Relaxed structures: In5AlP6

A uniaxial stress strained In5AlP6 along [001]. Positive strain is tensile. Indices refer to the conventional cell of the ordered crystal (Cm). On the cubic axes of the simpler crystal in which Al and In aren't told apart, [001] is of the type <110>. The atoms and the rest of the lattice relaxed, so that the only stress is the imposed one.

In5AlP6 (Cm), -1% uniaxial strain along [001], relaxed in PBEsol (VASP):
{"group": "Cm", "cell": {"a": 17.96, "b": 4.11, "c": 8.138, "beta": 103.1}, "sites": [["Al", "2a", 0.3334, 0, 0.6668], ["In", "2a", 0.167, 0.5, 0.3396], ["In", "2a", 0.1699, 0.5, 0.829], ["In", "2a", 0.3331, 0, 0.1664], ["In", "2a", 0.4964, 0.5, 0.5028], ["In", "2a", 0.4988, 0.5, 0.9948], ["P", "2a", 0.0813, 0, 0.2933], ["P", "2a", 0.0858, 0, 0.7901], ["P", "2a", 0.2495, 0.5, 0.1263], ["P", "2a", 0.2601, 0.5, 0.6286], ["P", "2a", 0.4118, 0, 0.4679], ["P", "2a", 0.4129, 0, 0.9445]]}

In5AlP6 (Cm), -2% uniaxial strain along [001], relaxed in PBEsol (VASP):
{"group": "Cm", "cell": {"a": 18.041, "b": 4.111, "c": 8.056, "beta": 102.91}, "sites": [["Al", "2a", 0.1667, 0.5, 0.3332], ["In", "2a", 0.0014, 0, 0.0053], ["In", "2a", 0.0039, 0, 0.4974], ["In", "2a", 0.1673, 0.5, 0.8339], ["In", "2a", 0.3304, 0, 0.1715], ["In", "2a", 0.3333, 0, 0.6603], ["P", "2a", 0.0867, 0.5, 0.0553], ["P", "2a", 0.0879, 0.5, 0.532], ["P", "2a", 0.2396, 0, 0.3712], ["P", "2a", 0.2503, 0, 0.8736], ["P", "2a", 0.4139, 0.5, 0.21], ["P", "2a", 0.4184, 0.5, 0.7063]]}

In5AlP6 (Cm), -3% uniaxial strain along [001], relaxed in PBEsol (VASP):
{"group": "Cm", "cell": {"a": 18.12, "b": 4.112, "c": 7.973, "beta": 102.72}, "sites": [["Al", "2a", 0.3331, 0, 0.6668], ["In", "2a", 0.1664, 0.5, 0.3398], ["In", "2a", 0.1692, 0.5, 0.828], ["In", "2a", 0.3323, 0, 0.1658], ["In", "2a", 0.4957, 0.5, 0.5024], ["In", "2a", 0.4983, 0.5, 0.9947], ["P", "2a", 0.082, 0, 0.2941], ["P", "2a", 0.0863, 0, 0.79], ["P", "2a", 0.2499, 0.5, 0.1264], ["P", "2a", 0.2608, 0.5, 0.629], ["P", "2a", 0.4123, 0, 0.4681], ["P", "2a", 0.4136, 0, 0.9449]]}

In5AlP6 (Cm), -3% uniaxial strain along [001], other dimensions held, relaxed in PBEsol (VASP):
{"group": "Cm", "cell": {"a": 17.849, "b": 4.109, "c": 7.973, "beta": 102.91}, "sites": [["Al", "2a", 0.167, 0.5, 0.3332], ["In", "2a", 0.0016, 0, 0.0054], ["In", "2a", 0.0045, 0, 0.4976], ["In", "2a", 0.1677, 0.5, 0.8343], ["In", "2a", 0.3307, 0, 0.1721], ["In", "2a", 0.3337, 0, 0.66], ["P", "2a", 0.0864, 0.5, 0.0552], ["P", "2a", 0.0878, 0.5, 0.5318], ["P", "2a", 0.239, 0, 0.371], ["P", "2a", 0.2501, 0, 0.8734], ["P", "2a", 0.4135, 0.5, 0.21], ["P", "2a", 0.4181, 0.5, 0.7059]]}
